Relaxed structures from a DFT study of Li on Ti's site in TiO2 (I41/amd)

They can include metastable forms and reference structures, such as a clean host or a free molecule. Learned potentials proposed many of the starting structures, and made any amorphous part.

A periodic cell (LiO48Ti23, net moment 1 μB), relaxed in DD-RSH-CAM:
72
Lattice="0 0 9.58 -7.5551 7.5551 0 -9.4438 -1.8888 4.79" pbc="T T T"
Ti -3.736 2.829 1.265
Ti -7.544 6.296 1.289
O -9.388 6.702 1.601
O -5.702 2.785 1.671
O -7.601 2.789 3.199
O -3.84 2.817 3.231
O -11.318 6.646 3.154
O -7.545 6.588 3.196
Ti -5.641 -0.949 3.608
Ti -5.659 2.796 3.613
Ti -9.452 3.078 3.617
Ti -9.447 6.739 3.594
O -9.441 0.794 3.736
O -9.442 4.836 3.921
O -5.714 0.911 4.043
O -1.91 0.992 4.011
O -13.187 4.716 4.033
O -5.69 4.695 4.037
O -9.446 0.124 4.832
O -9.447 2.979 5.445
O -9.489 6.629 5.521
O -5.675 -0.964 5.569
O -13.269 2.836 5.582
O -5.686 2.819 5.598
Ti -5.738 0.925 6.042
Ti -1.992 0.984 5.973
Ti -13.214 4.713 5.992
Ti -9.462 4.742 5.993
Ti -5.63 4.674 6
Li -9.459 1.347 6.328
O -3.783 0.95 6.422
O -15.141 4.743 6.412
O -11.337 4.735 6.43
O -7.496 0.926 6.513
O -11.42 1.001 6.518
O -7.549 4.75 6.458
O -1.861 0.875 7.912
O -5.612 0.928 8.013
O -13.226 4.697 7.954
O -9.437 4.708 7.958
O -5.672 4.703 7.989
O -9.45 0.967 8.207
Ti -7.639 0.892 8.342
Ti -11.292 0.994 8.356
Ti -3.814 0.96 8.404
Ti -7.54 4.591 8.36
Ti -15.092 4.686 8.4
Ti -11.334 4.724 8.406
O -7.52 -0.986 8.801
O -7.533 2.805 8.83
O -3.726 2.833 8.828
O -11.361 2.854 8.842
O -11.316 6.602 8.819
O -7.541 6.606 8.971
O -15.047 4.679 10.343
O -7.542 0.877 10.407
O -3.763 0.943 10.363
O -11.358 0.951 10.421
O -7.572 4.605 10.428
O -11.296 4.733 10.369
Ti -7.453 -1.003 10.737
Ti -7.551 2.658 10.848
Ti -11.309 2.81 10.801
Ti -11.295 6.616 10.765
O -9.421 -1.092 11.079
O -5.627 -0.962 11.195
O -13.225 2.823 11.242
O -9.457 2.806 11.194
O -7.536 -1.036 12.702
O -11.322 2.845 12.774
Ti -9.437 -1.205 12.884
Ti -13.206 2.812 13.203

A periodic cell (LiO48Ti23, charge -1), relaxed in DD-RSH-CAM:
72
Lattice="0 0 9.58 -7.5551 7.5551 0 -9.4438 -1.8888 4.79" pbc="T T T"
Ti -3.734 2.823 1.258
Ti -7.555 6.31 1.271
O -9.397 6.671 1.607
O -5.697 2.797 1.663
O -7.587 2.824 3.188
O -3.845 2.805 3.229
O -11.322 6.623 3.155
O -7.547 6.578 3.198
Ti -5.661 -0.952 3.589
Ti -5.656 2.799 3.611
Ti -9.449 2.93 3.648
Ti -9.453 6.676 3.602
O -9.437 0.841 3.716
O -9.448 4.771 3.949
O -5.715 0.909 4.033
O -1.905 0.966 3.996
O -13.19 4.714 4.031
O -5.675 4.703 4.035
O -9.47 0.01 4.879
O -9.442 2.937 5.477
O -9.47 6.615 5.52
O -5.677 -0.966 5.565
O -13.272 2.835 5.573
O -5.681 2.824 5.59
Ti -5.72 0.922 6.035
Ti -1.955 0.974 5.96
Ti -13.218 4.715 5.987
Ti -9.461 4.711 5.968
Ti -5.634 4.681 5.99
Li -9.451 1.242 6.27
O -3.781 0.953 6.405
O -15.139 4.74 6.413
O -11.335 4.726 6.421
O -11.434 1.018 6.523
O -7.473 0.957 6.517
O -7.551 4.746 6.454
O -1.884 0.823 7.878
O -13.222 4.699 7.949
O -5.596 0.918 8.007
O -9.437 4.719 7.96
O -5.677 4.718 7.984
O -9.443 0.954 8.197
Ti -7.625 0.911 8.332
Ti -11.28 0.973 8.354
Ti -3.788 0.952 8.385
Ti -7.548 4.628 8.362
Ti -15.097 4.704 8.393
Ti -11.325 4.715 8.4
O -7.524 -0.978 8.787
O -11.353 2.849 8.833
O -7.533 2.825 8.824
O -3.729 2.831 8.819
O -11.322 6.594 8.819
O -7.542 6.636 8.991
O -15.074 4.691 10.339
O -7.512 0.895 10.392
O -3.751 0.941 10.358
O -11.379 0.951 10.402
O -7.576 4.614 10.424
O -11.301 4.724 10.364
Ti -7.51 -0.989 10.742
Ti -7.55 2.671 10.843
Ti -11.302 2.807 10.797
Ti -11.313 6.615 10.765
O -9.422 -0.983 11.079
O -5.626 -0.952 11.185
O -13.232 2.831 11.232
O -9.456 2.783 11.193
O -7.52 -1.073 12.676
O -11.337 2.858 12.762
Ti -9.447 -1.075 12.974
Ti -13.206 2.811 13.196

A periodic cell (LiO48Ti23, charge -3), relaxed in DD-RSH-CAM:
72
Lattice="0 0 9.58 -7.5551 7.5551 0 -9.4438 -1.8888 4.79" pbc="T T T"
Ti -7.56 6.652 1.149
Ti -3.736 2.827 1.246
O -5.691 2.831 1.643
O -9.449 6.61 1.613
O -7.574 2.844 3.165
O -3.837 2.833 3.207
O -11.335 6.628 3.164
O -7.548 6.641 3.157
Ti -5.674 -0.932 3.59
Ti -9.441 2.756 3.646
Ti -5.671 2.825 3.587
Ti -9.436 6.614 3.598
O -9.441 0.943 3.797
O -5.696 0.936 4.027
O -1.901 0.964 4.019
O -13.219 4.721 4.022
O -5.683 4.724 4.022
O -9.442 4.782 3.979
O -9.443 -1.035 5.493
O -9.45 2.923 5.492
O -9.446 6.638 5.542
O -5.663 -0.952 5.562
O -13.231 2.841 5.563
O -5.67 2.838 5.571
Ti -9.438 4.679 5.937
Li -9.443 0.946 5.997
Ti -5.707 0.949 6.036
Ti -1.882 0.951 5.989
Ti -13.221 4.722 5.988
Ti -5.665 4.724 5.986
O -3.753 0.951 6.433
O -15.103 4.718 6.413
O -11.34 4.732 6.412
O -7.551 4.728 6.402
O -11.423 0.949 6.483
O -7.464 0.945 6.483
O -9.449 4.684 7.947
O -5.604 0.937 7.996
O -1.868 0.928 7.956
O -13.22 4.719 7.954
O -5.662 4.695 7.952
O -9.443 0.942 8.174
Ti -11.26 0.94 8.329
Ti -7.63 0.948 8.329
Ti -3.774 0.951 8.378
Ti -15.123 4.731 8.384
Ti -11.32 4.713 8.383
Ti -7.563 4.717 8.385
O -7.537 -0.958 8.811
O -11.344 2.845 8.812
O -7.539 2.813 8.809
O -3.742 2.839 8.819
O -7.549 6.548 8.769
O -11.307 6.606 8.812
O -15.106 4.714 10.343
O -11.343 4.73 10.344
O -7.558 4.696 10.332
O -7.544 0.932 10.396
O -3.781 0.939 10.362
O -11.347 0.957 10.395
Ti -7.585 -0.913 10.778
Ti -11.304 2.803 10.778
Ti -7.563 2.828 10.777
Ti -11.333 6.607 10.778
O -9.432 -0.956 11.159
O -5.658 -0.947 11.211
O -13.23 2.842 11.211
O -9.456 2.847 11.159
O -7.542 -0.962 12.743
O -11.345 2.844 12.744
Ti -9.447 -0.872 13.227
Ti -13.214 2.82 13.172

A periodic cell (LiO48Ti23, charge -2, net moment 1 μB), relaxed in DD-RSH-CAM:
72
Lattice="0 0 9.58 -7.5551 7.5551 0 -9.4438 -1.8888 4.79" pbc="T T T"
Ti -7.556 6.625 1.181
Ti -3.746 2.831 1.252
O -9.449 6.616 1.617
O -5.708 2.831 1.66
O -7.605 2.803 3.184
O -3.841 2.837 3.216
O -11.338 6.644 3.169
O -7.553 6.65 3.157
Ti -5.669 -0.931 3.602
Ti -5.66 2.816 3.601
Ti -9.45 2.972 3.628
Ti -9.443 6.689 3.588
O -9.444 0.943 3.717
O -5.689 0.935 4.036
O -1.909 0.982 4.021
O -13.218 4.721 4.022
O -5.703 4.718 4.024
O -9.443 4.812 3.954
O -9.431 -1.066 5.465
O -9.459 2.953 5.466
O -9.455 6.641 5.536
O -5.657 -0.953 5.569
O -13.239 2.842 5.569
O -5.654 2.835 5.58
Li -9.445 0.947 6.044
Ti -5.698 0.945 6.042
Ti -1.877 0.968 5.997
Ti -13.221 4.722 5.992
Ti -9.442 4.706 5.97
Ti -5.657 4.721 5.988
O -3.736 0.95 6.449
O -15.105 4.705 6.423
O -11.339 4.745 6.422
O -7.55 4.722 6.407
O -7.461 0.938 6.485
O -11.428 0.957 6.484
O -9.445 4.674 7.945
O -5.601 0.932 8.005
O -1.839 0.969 7.974
O -13.22 4.719 7.962
O -5.66 4.68 7.958
O -9.444 0.942 8.149
Ti -7.632 0.92 8.325
Ti -11.26 0.969 8.324
Ti -3.785 0.96 8.391
Ti -7.555 4.642 8.377
Ti -15.114 4.718 8.392
Ti -11.329 4.728 8.392
O -7.553 6.518 8.743
O -7.531 -0.96 8.818
O -11.351 2.847 8.818
O -7.531 2.794 8.812
O -3.748 2.841 8.826
O -11.287 6.612 8.814
O -15.087 4.706 10.347
O -11.362 4.738 10.347
O -7.547 4.691 10.325
O -7.562 0.929 10.4
O -3.796 0.943 10.37
O -11.329 0.961 10.399
Ti -7.582 -0.916 10.775
Ti -11.307 2.805 10.775
Ti -7.569 2.811 10.787
Ti -11.34 6.611 10.781
O -9.429 -1.024 11.153
O -5.668 -0.948 11.225
O -13.22 2.842 11.225
O -9.459 2.915 11.154
O -7.564 -0.939 12.76
O -11.323 2.822 12.76
Ti -9.44 -1.086 13.207
Ti -13.22 2.818 13.182

A periodic cell (LiO48Ti23, charge +1, net moment 2 μB), relaxed in HSE06:
72
Lattice="0 0 9.58 -7.5551 7.5551 0 -9.4438 -1.8888 4.79" pbc="T T T"
Ti -3.799 2.821 1.222
Ti -7.566 6.375 1.288
O -5.722 2.833 1.644
O -9.448 6.629 1.621
O -7.613 2.792 3.193
O -3.828 2.867 3.228
O -11.346 6.617 3.158
O -7.555 6.631 3.208
Ti -5.642 -0.973 3.596
Ti -5.643 2.806 3.586
Ti -9.464 6.608 3.592
Ti -9.507 2.835 3.674
O -9.557 0.922 3.983
O -5.644 0.923 3.978
O -1.893 0.978 3.986
O -13.237 4.705 4.011
O -5.713 4.7 4.037
O -9.464 4.769 3.954
O -9.453 2.963 5.526
O -9.465 6.65 5.54
O -5.641 -0.967 5.552
O -13.219 2.817 5.565
O -5.738 2.788 5.582
O -7.753 0.715 5.747
Ti -5.439 0.93 5.944
Ti -1.844 0.972 5.883
O -8.204 -0.364 5.998
Li -9.816 1.267 5.97
Ti -13.206 4.686 5.993
Ti -9.455 4.736 5.964
Ti -5.675 4.663 6.006
O -3.735 0.967 6.394
O -15.105 4.667 6.448
O -11.337 4.727 6.416
O -7.568 4.689 6.409
O -11.468 0.857 6.45
O -5.961 0.896 7.704
O -9.371 0.928 7.972
O -1.934 0.955 7.953
O -13.218 4.676 7.978
O -9.423 4.824 7.981
O -5.719 4.778 7.992
Ti -11.27 0.967 8.29
Ti -7.579 4.485 8.329
Ti -3.693 0.947 8.407
Ti -15.089 4.657 8.391
Ti -11.329 4.718 8.384
Ti -7.681 0.847 8.578
O -11.285 2.838 8.776
O -7.572 2.779 8.772
O -3.889 2.811 8.785
O -11.398 6.625 8.775
O -7.527 -1.012 8.852
O -7.561 7.205 9.299
O -3.821 0.93 10.334
O -11.338 4.724 10.346
O -7.583 4.671 10.296
O -7.591 0.921 10.421
O -11.332 0.96 10.361
O -15.112 4.669 10.408
Ti -7.469 -1.081 10.808
Ti -11.335 2.803 10.77
Ti -11.315 6.588 10.754
Ti -7.61 2.773 10.897
O -9.453 -0.946 11.136
O -5.652 -0.989 11.172
O -13.256 2.781 11.203
O -9.476 2.849 11.181
O -7.542 -0.92 12.725
O -11.373 2.831 12.755
Ti -9.454 -0.743 13.001
Ti -13.243 2.82 13.173

A periodic cell (LiO48Ti23, charge +1, net moment 2 μB), relaxed in DD-RSH-CAM:
72
Lattice="0 0 9.58 -7.5551 7.5551 0 -9.4438 -1.8888 4.79" pbc="T T T"
Ti -3.807 2.824 1.228
Ti -7.568 6.363 1.297
O -5.726 2.82 1.649
O -9.45 6.59 1.635
O -7.614 2.81 3.176
O -3.844 2.849 3.22
O -11.347 6.62 3.151
O -7.557 6.616 3.203
Ti -5.642 -0.972 3.594
Ti -5.65 2.8 3.589
Ti -9.466 6.612 3.591
Ti -9.506 2.855 3.655
O -9.544 0.95 3.957
O -5.64 0.917 3.991
O -1.893 0.975 3.998
O -13.24 4.701 4.021
O -5.704 4.694 4.049
O -9.47 4.783 3.96
O -5.648 -0.969 5.541
O -9.472 2.981 5.5
O -9.456 6.649 5.536
O -13.238 2.819 5.558
O -5.704 2.782 5.574
O -7.714 0.775 5.744
O -8.218 -0.275 5.919
Ti -5.428 0.921 5.946
Ti -1.84 0.969 5.893
Li -9.848 1.305 5.964
Ti -13.214 4.686 5.994
Ti -9.464 4.739 5.961
Ti -5.666 4.659 6
O -3.728 0.947 6.427
O -11.344 4.735 6.425
O -7.566 4.668 6.409
O -11.486 0.891 6.473
O -15.108 4.672 6.464
O -6.006 0.884 7.678
O -1.908 0.968 7.943
O -9.387 0.916 7.989
O -13.219 4.683 7.972
O -5.72 4.737 7.981
O -9.423 4.782 7.965
Ti -11.281 0.961 8.303
Ti -7.579 4.438 8.307
Ti -3.647 0.946 8.426
Ti -15.094 4.655 8.395
Ti -11.334 4.71 8.382
Ti -7.694 0.829 8.576
O -11.302 2.834 8.79
O -7.58 2.75 8.79
O -3.858 2.805 8.8
O -11.362 6.623 8.788
O -7.544 -1.026 8.867
O -7.57 7.296 9.373
O -3.797 0.925 10.334
O -11.347 4.72 10.333
O -7.572 4.671 10.256
O -7.589 0.912 10.415
O -11.336 0.955 10.359
O -15.109 4.663 10.405
Ti -7.474 -1.087 10.812
Ti -11.337 2.802 10.769
Ti -11.316 6.577 10.761
Ti -7.608 2.769 10.885
O -9.449 -0.951 11.148
O -5.651 -0.996 11.18
O -13.256 2.787 11.215
O -9.476 2.851 11.178
O -7.533 -0.924 12.718
O -11.374 2.841 12.74
Ti -9.439 -0.718 13.008
Ti -13.24 2.82 13.175

A periodic cell (LiO48Ti23, charge +1, atomic moments summing to 1.7 μB), relaxed in r2SCAN:
72
Lattice="0 0 9.58 -7.5551 7.5551 0 -9.4438 -1.8888 4.79" pbc="T T T"
Ti -3.789 2.826 1.233
Ti -7.565 6.396 1.274
O -5.723 2.856 1.644
O -9.427 6.731 1.584
O -7.615 2.749 3.227
O -3.812 2.884 3.238
O -11.33 6.602 3.154
O -7.548 6.638 3.213
Ti -5.653 -0.983 3.579
Ti -5.654 2.832 3.579
Ti -9.46 6.609 3.597
Ti -9.499 2.772 3.707
O -9.446 4.744 3.945
O -9.551 0.85 4.023
O -5.613 0.931 3.952
O -1.881 0.981 3.958
O -13.221 4.71 3.996
O -5.719 4.711 4.029
O -9.481 6.65 5.539
O -5.644 -0.957 5.563
O -13.222 2.823 5.58
O -5.822 2.793 5.596
O -9.418 2.934 5.561
O -7.755 0.618 5.817
Ti -5.471 0.936 5.901
Ti -1.868 0.985 5.89
Li -9.74 1.2 5.989
Ti -13.199 4.695 5.988
Ti -9.447 4.734 5.953
Ti -5.688 4.675 6.009
O -8.249 -0.501 6.074
O -3.754 1.016 6.329
O -11.446 0.832 6.427
O -15.111 4.701 6.411
O -11.331 4.73 6.399
O -7.57 4.777 6.432
O -5.845 0.928 7.773
O -1.966 0.925 7.927
O -9.35 0.954 7.983
O -13.222 4.669 7.976
O -9.436 4.838 7.998
O -5.707 4.8 8.008
Ti -11.261 0.966 8.284
Ti -3.821 0.95 8.381
Ti -7.577 4.646 8.38
Ti -15.089 4.692 8.399
Ti -11.32 4.716 8.383
Ti -7.639 0.925 8.572
O -7.506 -0.971 8.822
O -11.279 2.841 8.765
O -3.88 2.82 8.78
O -7.551 2.861 8.781
O -11.408 6.628 8.761
O -7.553 6.91 9.075
O -3.886 0.939 10.33
O -7.583 0.93 10.427
O -11.324 0.964 10.357
O -15.111 4.688 10.401
O -11.325 4.726 10.364
O -7.618 4.673 10.405
Ti -7.482 -1.046 10.802
Ti -11.337 2.813 10.774
Ti -11.305 6.607 10.75
Ti -7.622 2.783 10.904
O -9.45 -0.945 11.122
O -5.65 -0.978 11.165
O -13.256 2.775 11.187
O -9.48 2.823 11.195
O -7.55 -0.932 12.739
O -11.365 2.81 12.776
Ti -9.507 -0.843 12.993
Ti -13.234 2.808 13.175
